Relaxed structures: Pt2Co2GeSi3

Shear strain was applied to Pt2Co2GeSi3 between [001] and [010]. The strain is the decrease of the right angle between them, in hundredths of a radian. Indices refer to the conventional cell of the ordered crystal (Pm). Only the atoms relaxed in the strained cells.

Pt2Co2GeSi3 (Pm), relaxed in optB88-vdW (CP2K):
{"group": "Pm", "cell": {"a": 5.382, "b": 3.469, "c": 6.023, "beta": 90.17}, "sites": [["Co", "1b", 0.0043, 0.5, 0.21], ["Co", "1b", 0.4896, 0.5, 0.3002], ["Ge", "1a", 0.6888, 0, 0.1086], ["Pt", "1a", 0.0001, 0, 0.8048], ["Pt", "1a", 0.496, 0, 0.6834], ["Si", "1a", 0.1866, 0, 0.3956], ["Si", "1b", 0.3171, 0.5, 0.9419], ["Si", "1b", 0.8176, 0.5, 0.5554]]}

Pt2Co2GeSi3 (Pm), +1.8% shear strain between [001] and [010], relaxed in r2SCAN (VASP):
8
Lattice="-0.0127 -0.0001 -5.3113 0.0307 3.4174 0 5.9563 0.0536 -0.001" pbc="T T T"
Si 3.301 1.747 -4.356
Ge 0.627 0.017 -3.645
Co 1.798 1.723 -2.601
Pt 4.099 3.449 -2.645
Si 5.637 1.748 -1.698
Si 2.397 3.431 -0.975
Co 1.252 1.726 -0.008
Pt 4.83 3.459 -0.009

Pt2Co2GeSi3 (Pm), +1.8% shear strain between [001] and [010], relaxed in PBEsol (Quantum ESPRESSO):
8
Lattice="-0.0133 -0.0001 -5.2966 0.0306 3.4005 0 5.9181 0.0534 -0.0003" pbc="T T T"
Co 1.212 1.717 -5.294
Si 3.28 1.739 -4.346
Ge 0.636 0.019 -3.637
Co 1.803 1.715 -2.582
Pt 4.071 3.432 -2.643
Si 5.599 1.738 -1.696
Si 2.367 3.414 -0.976
Pt 4.803 3.442 -0.014

Pt2Co2GeSi3 (Pm), +1.8% shear strain between [001] and [010], relaxed in optB88-vdW (CP2K):
8
Lattice="-0.0151 -0.0001 -5.3817 0.0311 3.4692 0 6.0235 0.0544 0.0015" pbc="T T T"
Si 3.348 1.773 -4.399
Ge 0.644 0.02 -3.707
Pt 4.14 3.5 -2.668
Co 1.816 1.75 -2.634
Si 5.684 1.774 -1.705
Si 2.411 3.483 -1.004
Co 1.281 1.753 -0.023
Pt 4.879 3.511 0.001

Pt2Co2GeSi3 (Pm), +3.6% shear strain between [001] and [010], relaxed in r2SCAN (VASP):
8
Lattice="-0.0127 -0.0002 -5.3113 0.0615 3.4174 0 5.9563 0.1072 -0.001" pbc="T T T"
Si 3.316 1.785 -4.355
Ge 0.627 0.035 -3.646
Co 1.813 1.738 -2.601
Pt 4.129 3.481 -2.646
Si 5.652 1.787 -1.697
Si 2.427 3.445 -0.976
Co 1.269 1.744 -0.008
Pt 4.86 3.5 -0.01

Pt2Co2GeSi3 (Pm), +3.6% shear strain between [001] and [010], relaxed in PBEsol (Quantum ESPRESSO):
8
Lattice="-0.0133 -0.0002 -5.2966 0.0611 3.4005 0 5.9181 0.1067 -0.0003" pbc="T T T"
Co 1.228 1.733 -5.294
Si 3.296 1.777 -4.345
Ge 0.636 0.037 -3.638
Co 1.818 1.731 -2.582
Pt 4.102 3.464 -2.644
Si 5.614 1.776 -1.694
Si 2.398 3.427 -0.977
Pt 4.833 3.483 -0.015

Pt2Co2GeSi3 (Pm), +3.6% shear strain between [001] and [010], relaxed in optB88-vdW (CP2K):
8
Lattice="-0.0151 -0.0002 -5.3817 0.0622 3.4692 0 6.0235 0.1089 0.0015" pbc="T T T"
Si 3.364 1.812 -4.397
Ge 0.644 0.039 -3.708
Pt 4.171 3.53 -2.669
Co 1.831 1.766 -2.634
Si 5.7 1.813 -1.703
Si 2.442 3.496 -1.004
Co 1.298 1.771 -0.023
Pt 4.909 3.553 0

Pt2Co2GeSi3 (Pm), +5.4% shear strain between [001] and [010], relaxed in r2SCAN (VASP):
8
Lattice="-0.0127 -0.0004 -5.3113 0.0923 3.4174 0 5.9563 0.1609 -0.001" pbc="T T T"
Si 3.332 1.823 -4.353
Ge 0.627 0.053 -3.648
Co 1.827 1.752 -2.601
Pt 4.16 3.512 -2.647
Si 5.668 1.826 -1.695
Si 2.458 3.459 -0.977
Co 1.286 1.761 -0.008
Pt 4.89 3.541 -0.01

Pt2Co2GeSi3 (Pm), +5.4% shear strain between [001] and [010], relaxed in PBEsol (Quantum ESPRESSO):
8
Lattice="-0.0133 -0.0004 -5.2966 0.0917 3.4005 0 5.9181 0.1601 -0.0003" pbc="T T T"
Co 1.246 1.75 -5.294
Si 3.311 1.816 -4.342
Ge 0.636 0.056 -3.64
Co 1.832 1.746 -2.582
Pt 4.133 3.495 -2.644
Si 5.63 1.814 -1.691
Si 2.428 3.44 -0.978
Pt 4.862 3.524 -0.015

Pt2Co2GeSi3 (Pm), +5.4% shear strain between [001] and [010], relaxed in optB88-vdW (CP2K):
8
Lattice="-0.0151 -0.0004 -5.3817 0.0933 3.4692 0 6.0235 0.1633 0.0015" pbc="T T T"
Si 3.379 1.851 -4.395
Ge 0.644 0.059 -3.71
Pt 4.201 3.56 -2.67
Co 1.846 1.781 -2.634
Si 5.716 1.852 -1.7
Si 2.474 3.509 -1.005
Co 1.316 1.79 -0.023
Pt 4.94 3.595 -0.001
